Computed properties of Nb5Cd (Cmmm)

This crystal was built from Nb5Sn (Cmmm) by replacing Sn by Cd.

We optimised the atoms and lattice with plane-wave r2SCAN, keeping the symmetry. For comparison we relaxed it with the hybrid HSE06, PBEsol and the machine-learned potential PET-MAD-S 1.6.

Computing times, on virtual CPUs of a shared AMD EPYC server
Method | k-points | One run
r2SCAN | 8×8×11 | 50 s on 1 CPU
PBEsol | 8×8×11 | 35 s on 1 CPU
r2SCAN+SOC | 8×8×11 | 1.8 min on 2 CPUs
HSE06 | 7×7×9 | 50 s on 6 CPUs
PET-MAD-S 1.6 | n/a | under 1 s on 1 CPU
One run is the wall time to compute the 6-atom cell from scratch, at fixed geometry with those k-points, plus any analysis of its bands, orbitals and charges, which differs between methods.

HSE06 tends to make a metal's bands too wide and its moments too large, so a GGA is often nearer to measurement. The density of states is a broadened average over interpolated bands, and can be 20% or more from the value at the Fermi level itself.

The crystal is orthorhombic (Cmmm). Its primitive cell in POSCAR format:
Nb5Cd
1.0
2.3504 -6.8127 0
2.3504 6.8127 0
0 0 3.4249
Nb Cd
5 1
Direct
0 0 0
0.6765 0.3235 0
0.3235 0.6765 0
0.8376 0.1624 0.5
0.1624 0.8376 0.5
0.5 0.5 0.5

Formation energy (eV/atom): r2SCAN gives 0.079, HSE06 gives 0.084, PBEsol gives 0.082, PET-MAD-S 1.6 gives 0.116
Volume per atom (Å³): r2SCAN gives 18.28, HSE06 gives 18.24, PBEsol gives 17.77, PET-MAD-S 1.6 gives 18.49
Bulk modulus (GPa): r2SCAN gives 159, HSE06 gives 153, PBEsol gives 167, PET-MAD-S 1.6 gives 134
Density of states at E_F (states/eV per atom): r2SCAN gives 0.90, HSE06 gives 0.68, PBEsol gives 0.91
Shear modulus (GPa): r2SCAN gives 53, HSE06 gives 55, PBEsol gives 59, PET-MAD-S 1.6 gives 40
Debye temperature from elasticity (K): r2SCAN gives 314, HSE06 gives 317, PBEsol gives 327, PET-MAD-S 1.6 gives 273

It has no band gap in r2SCAN, and the states at the Fermi level are mainly Nb d. It has none in HSE06 either.

At 0 K, PBEsol finds no imaginary vibration at the zone centre. In r2SCAN it is unstable against its elements.